Crystal record: InVNAs (R3m)

This crystal was derived from InGaNAs (R3m; itself made from GaAs by substitution) by replacing Ga by V.

How was it computed?
Structure relaxed by r2SCAN in our DFT code. Also run on that structure: LAK (VASP). Relaxed separately: PBEsol (our DFT code) and the machine-learned potential PET-OMat-S.

Computing times, on virtual CPUs of a shared Intel Xeon (Granite Rapids) server
Method | k-points | One run
r2SCAN (our DFT code) | 12×12×12 | 2.8 min on 1 CPU
r2SCAN (VASP) | 12×12×12 | not given
PBEsol (our DFT code) | 12×12×12 | 70 s on 1 CPU
LAK (VASP) | 12×12×12 | not given
PET-OMat-S | n/a | under 1 s on 1 CPU
One run is the wall time to compute the 4-atom cell from scratch, at fixed geometry with those k-points, plus any analysis of its bands, orbitals and charges, which differs between methods.

The cell's proportions changed by 54% as it relaxed. A machine-learned potential finds that this structure, once disturbed, distorts and gains at least 74 meV per atom. The properties listed below are for a state without spin. A further run found that under PBEsol a magnetic state lies lower, so the missing moment comes from the set-up and isn't that functional's prediction. The Fermi velocity is from interpolated bands, which at times puts it 10 to 20% too low. The density of states is a broadened average over interpolated bands, and can be 20% or more from the value at the Fermi level itself.

Where are the atoms?
data_InVNAs
_symmetry_space_group_name_H-M 'R3m'
_symmetry_Int_Tables_number 160
_cell_length_a 3.037
_cell_length_b 3.037
_cell_length_c 25.901
_cell_angle_alpha 90
_cell_angle_beta 90
_cell_angle_gamma 120
loop_
_atom_site_label
_atom_site_fract_x
_atom_site_fract_y
_atom_site_fract_z
N1 0 0 0.633
V1 0 0 0.9928
As1 0 0 0.0874
In1 0 0 0.5368

What is known of its stability?
At 0 K, PBEsol finds a vibration that is very soft or unstable.

What does the calculation predict?
Property | Method and value
Formation energy (eV/atom) | r2SCAN gives −0.235, PBEsol gives −0.212, PET-OMat-S gives −0.201
Volume per atom (Å³) | r2SCAN gives 17.24, PBEsol gives 16.63, PET-OMat-S gives 18.05
Bulk modulus (GPa) | PET-OMat-S gives 40
Density of states at E_F (states/eV per atom) | r2SCAN gives 0.77, PBEsol gives 0.79, LAK gives 0.69
Highest phonon at Γ (cm⁻¹) | PBEsol gives 533, PET-OMat-S gives 550
Mean Fermi velocity (10⁵ m/s) | r2SCAN gives 3.8, PBEsol gives 3.6, LAK gives 4.3

It has no band gap in r2SCAN, and the states at the Fermi level are mainly V d.